Relaxed structures: Mg2LaSnGe

The outermost plane of Mg on both faces of a (100) film of Mg2LaSnGe was replaced by Al, Cd or In. The film has 20 atoms in its cell. They relaxed, at the in-plane lattice that an earlier step gave it.

A (100) film of Mg2LaSnGe, about 9 Å thick, relaxed in PBEsol:
20
Lattice="12.2991 0 0 0 4.4125 0 0 0 19.6188" pbc="T T F"
Mg 3.06 0 6.121
Sn 1.274 2.206 6.175
Mg 9.513 0 6.509
La 6.175 2.206 6.831
Ge 10.958 2.206 6.79
Ge 4.784 0 8.358
Mg 3.093 2.206 8.459
La 0.06 0 8.589
Sn 7.583 0 8.764
Mg 9.431 2.206 8.943
Mg 3.281 0 10.676
Sn 1.434 2.206 10.855
La 6.209 2.206 11.03
Mg 9.243 0 11.159
Ge 10.934 2.206 11.261
La 0.026 0 12.788
Ge 4.808 0 12.829
Mg 3.363 2.206 13.11
Sn 7.423 0 13.444
Mg 9.209 2.206 13.498

A (100) film of Mg2LaSnGe, about 9 Å thick, with Al for the outermost Mg, relaxed in PBEsol:
20
Lattice="12.2991 0 0 0 4.4125 0 0 0 20.379" pbc="T T F"
Sn 1.807 2.206 6.527
Mg 10.12 0 6.574
Ge 11.464 2.206 7.077
La 5.302 2.206 7.234
Al 2.964 0 7.561
Sn 7.455 0 8.373
Mg 9.273 2.206 8.702
La 12.286 0 9.216
Ge 4.714 0 9.402
Mg 2.847 2.206 9.515
Mg 8.996 0 10.864
Ge 10.863 2.206 10.977
La 6.136 2.206 11.163
Mg 3.124 0 11.677
Sn 1.305 2.206 12.006
Al 9.114 2.206 12.818
La 11.451 0 13.145
Ge 5.314 0 13.302
Mg 3.97 2.206 13.805
Sn 7.956 0 13.852

A (100) film of Mg2LaSnGe, about 9 Å thick, with Al for the outermost Mg, relaxed in r2SCAN:
20
Lattice="12.2991 0 0 0 4.4125 0 0 0 20.379" pbc="T T F"
Mg 10.085 0 6.487
Sn 1.779 2.206 6.528
Ge 11.406 2.206 6.944
La 5.365 2.206 7.204
Al 2.974 0 7.495
Sn 7.523 0 8.364
Mg 9.313 2.206 8.686
La 12.246 0 9.149
Ge 4.677 0 9.386
Mg 2.862 2.206 9.491
Mg 9.012 0 10.888
Ge 10.826 2.206 10.993
La 6.097 2.206 11.231
Mg 3.163 0 11.693
Sn 1.373 2.206 12.015
Al 9.124 2.206 12.884
La 11.515 0 13.175
Ge 5.257 0 13.435
Sn 7.929 0 13.851
Mg 3.935 2.206 13.892

A (100) film of Mg2LaSnGe, about 9 Å thick, with Cd for the outermost Mg, relaxed in PBEsol:
20
Lattice="12.2991 0 0 0 4.4125 0 0 0 20.379" pbc="T T F"
Sn 1.708 2.206 6.301
Mg 10.061 0 6.539
Ge 11.402 2.206 7.043
La 5.449 2.206 7.225
Cd 2.887 0 7.502
Sn 7.506 0 8.453
Mg 9.311 2.206 8.781
La 12.231 0 9.184
Ge 4.804 0 9.344
Mg 2.872 2.206 9.394
Mg 9.021 0 10.985
Ge 10.954 2.206 11.035
La 6.081 2.206 11.195
Mg 3.161 0 11.598
Sn 1.357 2.206 11.926
Cd 9.036 2.206 12.877
La 11.598 0 13.154
Ge 5.252 0 13.337
Mg 3.912 2.206 13.84
Sn 7.858 0 14.078

A (100) film of Mg2LaSnGe, about 9 Å thick, with Cd for the outermost Mg, relaxed in r2SCAN:
20
Lattice="12.2991 0 0 0 4.4125 0 0 0 20.379" pbc="T T F"
Sn 1.732 2.206 6.308
Mg 10.066 0 6.38
Ge 11.384 2.206 6.875
La 5.453 2.206 7.22
Cd 2.852 0 7.588
Sn 7.566 0 8.285
Mg 9.323 2.206 8.673
La 12.181 0 9.085
Ge 4.79 0 9.408
Mg 2.884 2.206 9.492
Mg 9.034 0 10.887
Ge 10.94 2.206 10.971
La 6.031 2.206 11.294
Mg 3.174 0 11.706
Sn 1.417 2.206 12.094
Cd 9.001 2.206 12.791
La 11.602 0 13.159
Ge 5.234 0 13.504
Mg 3.916 2.206 14
Sn 7.881 0 14.071

A (100) film of Mg2LaSnGe, about 9 Å thick, with In for the outermost Mg, relaxed in PBEsol:
20
Lattice="12.2991 0 0 0 4.4125 0 0 0 20.379" pbc="T T F"
Sn 1.422 2.206 6.522
In 3.333 0 6.572
Mg 9.596 0 6.694
Ge 11.034 2.206 7.052
La 5.871 2.206 7.164
Sn 7.542 0 8.935
La 12.242 0 9.035
Mg 3.027 2.206 9.015
Ge 4.819 0 9.134
Mg 9.344 2.206 9.082
Ge 10.968 2.206 11.245
Mg 3.194 0 11.297
La 6.093 2.206 11.344
Mg 9.176 0 11.364
Sn 1.392 2.206 11.444
La 12.021 0 13.215
Ge 4.885 0 13.327
Mg 3.447 2.206 13.685
In 9.483 2.206 13.807
Sn 7.571 0 13.857

A (100) film of Mg2LaSnGe, about 9 Å thick, with In for the outermost Mg, relaxed in r2SCAN:
20
Lattice="12.2991 0 0 0 4.4125 0 0 0 20.379" pbc="T T F"
In 3.261 0 6.368
Mg 9.734 0 6.562
Sn 1.48 2.206 6.843
Ge 11.091 2.206 6.934
La 5.727 2.206 7.08
Sn 7.546 0 8.692
Mg 9.377 2.206 8.96
Ge 4.707 0 9.1
La 12.291 0 9.061
Mg 3.016 2.206 9.245
Mg 9.166 0 11.134
La 6.142 2.206 11.318
Ge 10.856 2.206 11.279
Mg 3.227 0 11.419
Sn 1.397 2.206 11.687
La 11.877 0 13.299
Ge 4.941 0 13.445
Sn 7.629 0 13.536
Mg 3.584 2.206 13.817
In 9.411 2.206 14.011
